Crystal record: Na4CuI5 (R-3m)

Na4CuI5 was built from Na4AgI5 (R-3m) by replacing Ag by Cu.

VASP relaxed the cell in HSE06, with PBE PAW potentials (Na_pv, Cu, I_GW), a 520 eV cutoff, Gaussian smearing of 0.02 eV, 25% exact exchange screened at 0.2 1/Å, and energies, forces and stresses corrected to twice the k-points along each axis by r2SCAN's change. That geometry also served for TASK (VASP). A copy was also relaxed with r2SCAN (VASP) and the machine-learned potential SevenNet-0.

Computing times, on virtual CPUs of a shared Intel Xeon server
Method | k-points | One run
HSE06 (VASP) | 3×3×3 | 7.1 min on 8 CPUs
r2SCAN (VASP) | 7×7×7 | 4.5 min on 12 CPUs
TASK (VASP) | 7×7×7 | 8.7 min on 4 CPUs
mBJ (VASP) | 7×7×7 | 8 min on 2 CPUs
G0W0@r2SCAN (VASP) | 3×3×3 | 22 min on 16 CPUs
SevenNet-0 | n/a | under 1 s on 1 CPU
One run is the wall time to compute the 10-atom cell from scratch, at fixed geometry with those k-points, plus any analysis of its bands, orbitals and charges, which differs between methods. Semilocal runs correct the energies, forces and stresses of HSE06 (VASP) for a coarse k-mesh, and a single run's time leaves them out.

A machine-learned potential finds that this structure, once disturbed, distorts and gains at least 53 meV per atom. Spin-orbit coupling is left out of the properties listed below, though the crystal holds I. The formation energy's elemental references include the I2 molecule. TASK is a meta-GGA for band gaps, whose exchange depends strongly on the kinetic energy density, with LDA correlation. The HSE06 k-mesh is coarse, which can put its gap about 0.1 eV off.

Trigonal, R-3m (No. 166, hexagonal axes), with a = 4.448 Å, c = 55.504 Å
Na 6c (0, 0, 0.2013), 6c (0, 0, 0.3961)
Cu 3a (0, 0, 0)
I 3b (0, 0, 1/2), 6c (0, 0, 0.0974), 6c (0, 0, 0.3058)

Na has 6 I at 3.21 to 3.23 Å; Cu has 6 I at 2.99 Å.

Property | Method and value
Band gap (eV) | HSE06 gives 3.40, r2SCAN gives 2.31, TASK gives 2.99
Formation energy (eV/atom) | HSE06 gives −1.194, r2SCAN gives −1.277, SevenNet-0 gives −1.104
Volume per atom (Å³) | HSE06 gives 31.71, r2SCAN gives 31.07, SevenNet-0 gives 31.51
Harmonic-mean electron mass (m_e) | r2SCAN gives 0.624
Harmonic-mean hole mass (m_e) | r2SCAN gives 1.61

In HSE06 the gap is direct; the valence edge is mainly Cu d and I p.

At 0 K, SevenNet-0 finds it unstable against strain.